Relaxed structures: Ir2Cu3Al3

One point defect at a time was put into Ir2Cu3Al3: Al vacancy (6-fold site); Al vacancy (9-fold site); Cu vacancy (next to 4 Al, 3 Cu and 4 Ir). The perfect cell has 32 atoms. Its lattice was held, and the atoms relaxed.

Ir2Cu3Al3 (P3m1), relaxed in PBEsol:
{"group": "P3m1", "cell": {"a": 4.152, "c": 7.585}, "sites": [["Al", "1a", 0, 0, 0.5749], ["Al", "1b", "1/3", "2/3", 0.2445], ["Al", "1b", "1/3", "2/3", 0.8102], ["Cu", "1a", 0, 0, 0.9131], ["Cu", "1c", "2/3", "1/3", 0.0731], ["Cu", "1c", "2/3", "1/3", 0.4006], ["Ir", "1a", 0, 0, 0.2499], ["Ir", "1c", "2/3", "1/3", 0.7337]]}

A neutral Al vacancy (6-fold site) in Ir2Cu3Al3 (P3m1), 32-atom cell, relaxed in r2SCAN:
{"group": "P3m1", "cell": {"a": 8.322, "c": 7.62}, "sites": [["Al", "1a", 0, 0, 0.0483], ["Al", "1b", "1/3", "2/3", 0.5969], ["Al", "3d", 0.0035, 0.5018, 0.8026], ["Al", "3d", 0.3275, 0.1637, 0.5775], ["Al", "3d", 0.5052, 0.0104, 0.2502], ["Cu", "1b", "1/3", "2/3", 0.9265], ["Cu", "1c", "2/3", "1/3", 0.0807], ["Cu", "1c", "2/3", "1/3", 0.4018], ["Cu", "3d", 0.1664, 0.3328, 0.4131], ["Cu", "3d", 0.1755, 0.351, 0.0844], ["Cu", "3d", 0.3352, 0.1676, 0.9159], ["Ir", "1b", "1/3", "2/3", 0.271], ["Ir", "1c", "2/3", "1/3", 0.7376], ["Ir", "3d", 0.161, 0.3221, 0.746], ["Ir", "3d", 0.3089, 0.1545, 0.2524]]}

A neutral Al vacancy (6-fold site) in Ir2Cu3Al3 (P3m1), 32-atom cell, relaxed in PBEsol:
{"group": "P3m1", "cell": {"a": 8.304, "c": 7.585}, "sites": [["Al", "1b", "1/3", "2/3", 0.0222], ["Al", "1c", "2/3", "1/3", 0.5957], ["Al", "3d", 0.17, 0.34, 0.5767], ["Al", "3d", 0.3214, 0.1607, 0.2505], ["Al", "3d", 0.3376, 0.1688, 0.8056], ["Cu", "1a", 0, 0, 0.0797], ["Cu", "1a", 0, 0, 0.4004], ["Cu", "1c", "2/3", "1/3", 0.9259], ["Cu", "3d", 0.1627, 0.3254, 0.9165], ["Cu", "3d", 0.5005, 0.0011, 0.4159], ["Cu", "3d", 0.5088, 0.0177, 0.0874], ["Ir", "1a", 0, 0, 0.7354], ["Ir", "1c", "2/3", "1/3", 0.2694], ["Ir", "3d", 0.0159, 0.508, 0.7503], ["Ir", "3d", 0.1815, 0.363, 0.251]]}

A neutral Al vacancy (9-fold site) in Ir2Cu3Al3 (P3m1), 32-atom cell, relaxed in r2SCAN:
{"group": "P3m1", "cell": {"a": 8.322, "c": 7.62}, "sites": [["Al", "1a", 0, 0, 0.0292], ["Al", "1b", "1/3", "2/3", 0.5829], ["Al", "3d", 0.0036, 0.5018, 0.7877], ["Al", "3d", 0.327, 0.1635, 0.5631], ["Al", "3d", 0.5053, 0.0106, 0.2366], ["Cu", "1b", "1/3", "2/3", 0.9125], ["Cu", "1c", "2/3", "1/3", 0.0667], ["Cu", "1c", "2/3", "1/3", 0.3876], ["Cu", "3d", 0.1665, 0.3331, 0.3999], ["Cu", "3d", 0.1755, 0.3509, 0.0713], ["Cu", "3d", 0.3364, 0.1682, 0.9019], ["Ir", "1b", "1/3", "2/3", 0.257], ["Ir", "1c", "2/3", "1/3", 0.7232], ["Ir", "3d", 0.1607, 0.3215, 0.733], ["Ir", "3d", 0.3082, 0.1541, 0.2381]]}

A neutral Al vacancy (9-fold site) in Ir2Cu3Al3 (P3m1), 32-atom cell, relaxed in PBEsol:
{"group": "P3m1", "cell": {"a": 8.304, "c": 7.585}, "sites": [["Al", "1a", 0, 0, 0.0075], ["Al", "1b", "1/3", "2/3", 0.5816], ["Al", "3d", 0.0043, 0.5022, 0.7915], ["Al", "3d", 0.3266, 0.1633, 0.5626], ["Al", "3d", 0.506, 0.0119, 0.2365], ["Cu", "1b", "1/3", "2/3", 0.9118], ["Cu", "1c", "2/3", "1/3", 0.0657], ["Cu", "1c", "2/3", "1/3", 0.3864], ["Cu", "3d", 0.1672, 0.3345, 0.4019], ["Cu", "3d", 0.1755, 0.351, 0.0734], ["Cu", "3d", 0.3414, 0.1707, 0.9024], ["Ir", "1b", "1/3", "2/3", 0.2553], ["Ir", "1c", "2/3", "1/3", 0.7213], ["Ir", "3d", 0.1587, 0.3173, 0.7363], ["Ir", "3d", 0.3037, 0.1518, 0.2369]]}

A neutral Cu vacancy (next to 4 Al, 3 Cu and 4 Ir) in Ir2Cu3Al3 (P3m1), 32-atom cell, relaxed in r2SCAN:
{"group": "P3m1", "cell": {"a": 8.322, "c": 7.62}, "sites": [["Al", "1a", 0, 0, 0.5714], ["Al", "1c", "2/3", "1/3", 0.4615], ["Al", "1c", "2/3", "1/3", 0.9927], ["Al", "3d", 0.0303, 0.5152, 0.5643], ["Al", "3d", 0.1537, 0.3075, 0.7974], ["Al", "3d", 0.1731, 0.3463, 0.2198], ["Cu", "1b", "1/3", "2/3", 0.0642], ["Cu", "1b", "1/3", "2/3", 0.3796], ["Cu", "3d", 0.0106, 0.5053, 0.9035], ["Cu", "3d", 0.3143, 0.1571, 0.0545], ["Cu", "3d", 0.3181, 0.159, 0.3865], ["Ir", "1a", 0, 0, 0.2373], ["Ir", "1b", "1/3", "2/3", 0.7287], ["Ir", "3d", 0.3664, 0.1832, 0.7169], ["Ir", "3d", 0.5172, 0.0343, 0.2411]]}

A neutral Cu vacancy (next to 4 Al, 3 Cu and 4 Ir) in Ir2Cu3Al3 (P3m1), 32-atom cell, relaxed in PBEsol:
{"group": "P3m1", "cell": {"a": 8.304, "c": 7.585}, "sites": [["Al", "1b", "1/3", "2/3", 0.4601], ["Al", "1b", "1/3", "2/3", 0.983], ["Al", "1c", "2/3", "1/3", 0.5655], ["Al", "3d", 0.1512, 0.3024, 0.5639], ["Al", "3d", 0.32, 0.16, 0.2226], ["Al", "3d", 0.3632, 0.1816, 0.8014], ["Cu", "1a", 0, 0, 0.0655], ["Cu", "1a", 0, 0, 0.3811], ["Cu", "3d", 0.1605, 0.3211, 0.9031], ["Cu", "3d", 0.5084, 0.0168, 0.3869], ["Cu", "3d", 0.5087, 0.0174, 0.055], ["Ir", "1a", 0, 0, 0.7307], ["Ir", "1c", "2/3", "1/3", 0.2297], ["Ir", "3d", 0.0366, 0.5183, 0.7178], ["Ir", "3d", 0.1849, 0.3697, 0.2398]]}
